Relaxed structures: BeO

Hydrostatic pressure was applied to BeO. The atoms and the lattice relaxed at each pressure.

BeO (P63mc), relaxed in SCAN (VASP):
{"group": "P6_3mc", "cell": {"a": 2.687, "c": 4.363}, "sites": [["Be", "2b", "1/3", "2/3", 0.9999], ["O", "2b", "1/3", "2/3", 0.3776]]}

BeO (P63mc), at 5 GPa, relaxed in PBEsol (Quantum ESPRESSO):
{"group": "P6_3mc", "cell": {"a": 2.675, "c": 4.344}, "sites": [["Be", "2b", "1/3", "2/3", 0.9999], ["O", "2b", "1/3", "2/3", 0.3776]]}

BeO (P63mc), at 5 GPa, relaxed in LDA (ABINIT):
{"group": "P6_3mc", "cell": {"a": 2.643, "c": 4.294}, "sites": [["Be", "2b", "1/3", "2/3", 0], ["O", "2b", "1/3", "2/3", 0.3775]]}

BeO (P63mc), at 5 GPa, relaxed in SCAN (VASP):
{"group": "P6_3mc", "cell": {"a": 2.669, "c": 4.333}, "sites": [["Be", "2b", "1/3", "2/3", 0.9999], ["O", "2b", "1/3", "2/3", 0.3776]]}

BeO (P63mc), at 10 GPa, relaxed in PBEsol (Quantum ESPRESSO):
{"group": "P6_3mc", "cell": {"a": 2.657, "c": 4.315}, "sites": [["Be", "2b", "1/3", "2/3", 0.9999], ["O", "2b", "1/3", "2/3", 0.3776]]}

BeO (P63mc), at 10 GPa, relaxed in LDA (ABINIT):
{"group": "P6_3mc", "cell": {"a": 2.626, "c": 4.267}, "sites": [["Be", "2b", "1/3", "2/3", 0], ["O", "2b", "1/3", "2/3", 0.3775]]}

BeO (P63mc), at 10 GPa, relaxed in SCAN (VASP):
{"group": "P6_3mc", "cell": {"a": 2.651, "c": 4.305}, "sites": [["Be", "2b", "1/3", "2/3", 0.9999], ["O", "2b", "1/3", "2/3", 0.3776]]}

BeO (P63mc), at 20 GPa, relaxed in PBEsol (Quantum ESPRESSO):
{"group": "P6_3mc", "cell": {"a": 2.625, "c": 4.263}, "sites": [["Be", "2b", "1/3", "2/3", 0], ["O", "2b", "1/3", "2/3", 0.3775]]}

BeO (P63mc), at 20 GPa, relaxed in LDA (ABINIT):
{"group": "P6_3mc", "cell": {"a": 2.596, "c": 4.218}, "sites": [["Be", "2b", "1/3", "2/3", 0.0001], ["O", "2b", "1/3", "2/3", 0.3774]]}

BeO (P63mc), at 20 GPa, relaxed in SCAN (VASP):
{"group": "P6_3mc", "cell": {"a": 2.62, "c": 4.256}, "sites": [["Be", "2b", "1/3", "2/3", 0.0001], ["O", "2b", "1/3", "2/3", 0.3774]]}
